Relaxed structures: LiPd

In LiPd, every Li atom was replaced by Fe, Co or Ni. Each began in the structure of LiPd, and the atoms and the lattice relaxed within its symmetry.

LiPd (P-6m2), relaxed in PBEsol (VASP):
{"group": "P-6m2", "cell": {"a": 2.741, "c": 4.143}, "sites": [["Li", "1a", 0, 0, 0], ["Pd", "1d", "1/3", "2/3", 0.5]]}

LiPd (P-6m2), relaxed in PBE+D2 (Quantum ESPRESSO):
{"group": "P-6m2", "cell": {"a": 2.764, "c": 4.022}, "sites": [["Li", "1a", 0, 0, 0], ["Pd", "1d", "1/3", "2/3", 0.5]]}

LiPd (P-6m2), relaxed in revTPSS (VASP):
{"group": "P-6m2", "cell": {"a": 2.749, "c": 4.16}, "sites": [["Li", "1a", 0, 0, 0], ["Pd", "1d", "1/3", "2/3", 0.5]]}

LiPd (P-6m2), relaxed in revPBE (SIESTA):
{"group": "P-6m2", "cell": {"a": 2.823, "c": 4.195}, "sites": [["Li", "1a", 0, 0, 0], ["Pd", "1d", "1/3", "2/3", 0.5]]}

FePd (P-6m2), spin-polarized, relaxed in PBEsol (VASP):
{"group": "P-6m2", "cell": {"a": 2.673, "c": 4.272}, "sites": [["Fe", "1a", 0, 0, 0], ["Pd", "1d", "1/3", "2/3", 0.5]]}

FePd (P-6m2), spin-polarized, relaxed in PBE+D2 (Quantum ESPRESSO):
{"group": "P-6m2", "cell": {"a": 2.691, "c": 4.283}, "sites": [["Fe", "1a", 0, 0, 0], ["Pd", "1d", "1/3", "2/3", 0.5]]}

FePd (P-6m2), spin-polarized, relaxed in revTPSS (VASP):
{"group": "P-6m2", "cell": {"a": 2.676, "c": 4.293}, "sites": [["Fe", "1a", 0, 0, 0], ["Pd", "1d", "1/3", "2/3", 0.5]]}

CoPd (P-6m2), spin-polarized, relaxed in PBEsol (VASP):
{"group": "P-6m2", "cell": {"a": 2.647, "c": 4.198}, "sites": [["Co", "1a", 0, 0, 0], ["Pd", "1d", "1/3", "2/3", 0.5]]}

CoPd (P-6m2), spin-polarized, relaxed in PBE+D2 (Quantum ESPRESSO):
{"group": "P-6m2", "cell": {"a": 2.659, "c": 4.195}, "sites": [["Co", "1a", 0, 0, 0], ["Pd", "1d", "1/3", "2/3", 0.5]]}

CoPd (P-6m2), spin-polarized, relaxed in revTPSS (VASP):
{"group": "P-6m2", "cell": {"a": 2.649, "c": 4.219}, "sites": [["Co", "1a", 0, 0, 0], ["Pd", "1d", "1/3", "2/3", 0.5]]}

NiPd (P-6m2), spin-polarized, relaxed in PBE+D2 (Quantum ESPRESSO):
{"group": "P-6m2", "cell": {"a": 2.673, "c": 4.15}, "sites": [["Ni", "1a", 0, 0, 0], ["Pd", "1d", "1/3", "2/3", 0.5]]}

NiPd (P-6m2), spin-polarized, relaxed in revTPSS (VASP):
{"group": "P-6m2", "cell": {"a": 2.663, "c": 4.161}, "sites": [["Ni", "1a", 0, 0, 0], ["Pd", "1d", "1/3", "2/3", 0.5]]}

NiPd (P-6m2), spin-polarized, relaxed in revPBE (SIESTA):
{"group": "P-6m2", "cell": {"a": 2.717, "c": 4.285}, "sites": [["Ni", "1a", 0, 0, 0], ["Pd", "1d", "1/3", "2/3", 0.5]]}
